Computed properties of MgIn2SiO6 (R-3)

MgIn2SiO6 was derived from MgY2SiO6 (R-3; itself made from LaAlO3 by substitution) by replacing Y by In.

Method
VASP relaxed the cell in r2SCAN, with PBE PAW potentials (O, Mg, Si, In_d), a 520 eV cutoff, Gaussian smearing of 0.02 eV. That geometry also served for the hybrid HSE06 (VASP). A copy was also relaxed with PBEsol (VASP).

Computing times, on virtual CPUs of a shared Intel Xeon server
Method | k-points | One run
r2SCAN (VASP) | 6×6×6 | not given
PBEsol (VASP) | 6×6×6 | not given
r2SCAN+rVV10 (VASP) | 6×6×6 | not given
TASK (GPAW) | 6×6×6 | 2.3 min on 4 CPUs
HSE06 (VASP) | 3×3×3 | not given
RPA@r2SCAN (VASP) | n/a | not given
One run is the wall time to compute the 10-atom cell from scratch, at fixed geometry with those k-points, plus any analysis of its bands, orbitals and charges, which differs between methods. Semilocal runs correct the energies, forces and stresses of HSE06 (VASP) for a coarse k-mesh, and a single run's time leaves them out. The RPA's time for a cell covers about twenty starts of its program, on the primitive cell and several k-meshes, which count as one run.

The HSE06 k-mesh is coarse, which can put its gap about 0.05 eV off.

Structure
The crystal is trigonal (R-3). Its primitive cell in JSON:
{"lattice_angstrom": [[2.6155, 1.5101, 4.3068], [-2.6155, 1.5101, 4.3068], [0.0, -3.0201, 4.3068]], "species": ["O", "O", "O", "O", "O", "O", "Mg", "Si", "In", "In"], "fractional": [[0.8363, 0.2833, 0.6253], [0.2833, 0.6253, 0.8363], [0.6253, 0.8363, 0.2833], [0.1637, 0.7167, 0.3747], [0.3747, 0.1637, 0.7167], [0.7167, 0.3747, 0.1637], [0.0, 0.0, 0.0], [0.5, 0.5, 0.5], [0.2691, 0.2691, 0.2691], [0.7309, 0.7309, 0.7309]]}

Properties
Property | r2SCAN | HSE06 | PBEsol
Band gap (eV) | 2.81 | 3.81 | 2.14
Formation energy (eV/atom) | −2.350 | n/a | −2.191
Volume per atom (Å³) | 10.21 | n/a | 10.26
Mean static permittivity | n/a | n/a | 21.7

In r2SCAN the gap is nearly direct; the valence edge is mainly O p; the conduction edge is mainly In s and O s. The hybrid MN12-SX in the program VASP has no result, as it failed a test of convergence.

Stability
At 0 K, PBEsol finds no imaginary vibration at the zone centre. The RPA's numerical error is about 5 meV per atom in a crystal with a clear gap and 15 in one without, or at times three times that, so it doesn't resolve smaller differences. In RPA@r2SCAN (VASP), at the r2SCAN geometry, this crystal's formation energy from the elements is −2.353 eV/atom.